Relaxed structures: MgZnSn2O6

In MgZnSn2O6, one Sn atom in 8 (site 2 of 2) was replaced by Al, In or Sb. All runs used one cell of 40 atoms, in which the atoms and the lattice relaxed.

Al substituting for Sn (site 2 of 2) in MgZnSn2O6 (R3), 1 in 8, spin-polarized, relaxed in PBE (VASP):
{"group": "R3", "cell": {"a": 10.618, "c": 14.25}, "sites": [["Al", "3a", 0, 0, 0.8464], ["Mg", "3a", 0, 0, 0.6458], ["Mg", "9b", 0.0067, 0.5022, 0.6413], ["O", "9b", 0.0009, 0.6513, 0.2491], ["O", "9b", 0.0166, 0.1856, 0.5818], ["O", "9b", 0.0184, 0.8368, 0.0834], ["O", "9b", 0.0195, 0.3373, 0.0823], ["O", "9b", 0.1436, 0.1435, 0.7527], ["O", "9b", 0.1534, 0.0002, 0.2469], ["O", "9b", 0.1586, 0.6781, 0.0845], ["O", "9b", 0.1636, 0.0092, 0.9071], ["Sn", "3a", 0, 0, 0.1499], ["Sn", "9b", 0.1667, 0.8318, 0.1859], ["Sn", "9b", 0.1702, 0.3418, 0.4838], ["Zn", "3a", 0, 0, 0.3664], ["Zn", "9b", 0.0035, 0.5034, 0.3652]]}

In substituting for Sn (site 2 of 2) in MgZnSn2O6 (R3), 1 in 8, spin-polarized, relaxed in PBE (VASP):
{"group": "R3", "cell": {"a": 10.713, "c": 14.293}, "sites": [["In", "3a", 0, 0, 0.8601], ["Mg", "3a", 0, 0, 0.6476], ["Mg", "9b", 0.1666, 0.3353, 0.9759], ["O", "9b", 0.0005, 0.6546, 0.2459], ["O", "9b", 0.0017, 0.1526, 0.2466], ["O", "9b", 0.0147, 0.1787, 0.5792], ["O", "9b", 0.0197, 0.3402, 0.0835], ["O", "9b", 0.0214, 0.8397, 0.0825], ["O", "9b", 0.1536, 0.1525, 0.7487], ["O", "9b", 0.1618, 0.4741, 0.5847], ["O", "9b", 0.1621, 0.6822, 0.0827], ["Sn", "3a", 0, 0, 0.1496], ["Sn", "9b", 0.1654, 0.8306, 0.4821], ["Sn", "9b", 0.1657, 0.3343, 0.1855], ["Zn", "3a", 0, 0, 0.3665], ["Zn", "9b", 0.1672, 0.3353, 0.6948]]}

Sb substituting for Sn (site 2 of 2) in MgZnSn2O6 (R3), 1 in 8, relaxed in PBE (VASP):
{"group": "R3", "cell": {"a": 10.739, "c": 14.342}, "sites": [["Mg", "3a", 0, 0, 0.639], ["Mg", "9b", 0.1653, 0.8317, 0.9768], ["O", "9b", 0.0011, 0.6506, 0.2474], ["O", "9b", 0.0141, 0.1831, 0.5811], ["O", "9b", 0.0189, 0.8373, 0.0831], ["O", "9b", 0.0198, 0.3375, 0.083], ["O", "9b", 0.1498, 0.1433, 0.751], ["O", "9b", 0.1521, 0.0004, 0.2467], ["O", "9b", 0.1621, 0.6821, 0.0832], ["O", "9b", 0.1701, 0.4918, 0.5775], ["Sb", "3a", 0, 0, 0.8492], ["Sn", "3a", 0, 0, 0.1492], ["Sn", "9b", 0.0014, 0.5013, 0.853], ["Sn", "9b", 0.003, 0.5008, 0.1496], ["Zn", "3a", 0, 0, 0.3637], ["Zn", "9b", 0.0011, 0.5005, 0.3672]]}
